Relaxed structures: Pd3Ni3In2Sb2

In Pd3Ni3In2Sb2, every Pd atom was replaced by Cu, Ag or Sn. Each began in the structure of Pd3Ni3In2Sb2, and the atoms and the lattice relaxed within its symmetry.

Pd3Ni3In2Sb2 (Pmm2), relaxed in LDA (SIESTA):
{"group": "Pmm2", "cell": {"a": 4.184, "b": 5.314, "c": 7.508}, "sites": [["In", "1a", 0, 0, 0.9778], ["In", "1c", 0.5, 0, 0.5224], ["Ni", "1b", 0, 0.5, 0.9926], ["Ni", "2g", 0, 0.2575, 0.6753], ["Pd", "1d", 0.5, 0.5, 0.5059], ["Pd", "2h", 0.5, 0.2469, 0.1636], ["Sb", "1b", 0, 0.5, 0.3187], ["Sb", "1d", 0.5, 0.5, 0.838]]}

Cu3Ni3In2Sb2 (Pmm2), relaxed in LDA (SIESTA):
{"group": "Pmm2", "cell": {"a": 4.158, "b": 5.161, "c": 7.271}, "sites": [["Cu", "1d", 0.5, 0.5, 0.4998], ["Cu", "2h", 0.5, 0.2398, 0.1679], ["In", "1a", 0, 0, 0.9781], ["In", "1c", 0.5, 0, 0.5226], ["Ni", "1b", 0, 0.5, 0.0034], ["Ni", "2g", 0, 0.2586, 0.6637], ["Sb", "1b", 0, 0.5, 0.3324], ["Sb", "1d", 0.5, 0.5, 0.8339]]}

Ag3Ni3In2Sb2 (Pmm2), unstable to distortion according to a learned potential, relaxed in LDA (SIESTA):
{"group": "Pmm2", "cell": {"a": 4.136, "b": 5.405, "c": 8.211}, "sites": [["Ag", "1d", 0.5, 0.5, 0.4956], ["Ag", "2h", 0.5, 0.2414, 0.1426], ["In", "1a", 0, 0, 0.9616], ["In", "1c", 0.5, 0, 0.5985], ["Ni", "1b", 0, 0.5, 0.9863], ["Ni", "2g", 0, 0.2624, 0.6939], ["Sb", "1b", 0, 0.5, 0.2968], ["Sb", "1d", 0.5, 0.5, 0.8217]]}

Cu3Ni3In2Sb2 (Pmm2), held on the lattice of Pd3Ni3In2Sb2, relaxed in PBEsol (VASP):
{"group": "Pmm2", "cell": {"a": 4.192, "b": 5.375, "c": 7.533}, "sites": [["Cu", "1d", 0.5, 0.5, 0.5014], ["Cu", "2h", 0.5, 0.239, 0.1646], ["In", "1a", 0, 0, 0.9731], ["In", "1c", 0.5, 0, 0.5325], ["Ni", "1b", 0, 0.5, 0.0045], ["Ni", "2g", 0, 0.2625, 0.6654], ["Sb", "1b", 0, 0.5, 0.3298], ["Sb", "1d", 0.5, 0.5, 0.832]]}

Cu3Ni3In2Sb2 (Pmm2), held on the lattice of Pd3Ni3In2Sb2, relaxed in LDA (SIESTA):
{"group": "Pmm2", "cell": {"a": 4.184, "b": 5.314, "c": 7.508}, "sites": [["Cu", "1d", 0.5, 0.5, 0.5014], ["Cu", "2h", 0.5, 0.2395, 0.165], ["In", "1a", 0, 0, 0.9745], ["In", "1c", 0.5, 0, 0.53], ["Ni", "1b", 0, 0.5, 0.0038], ["Ni", "2g", 0, 0.2609, 0.666], ["Sb", "1b", 0, 0.5, 0.3293], ["Sb", "1d", 0.5, 0.5, 0.8323]]}
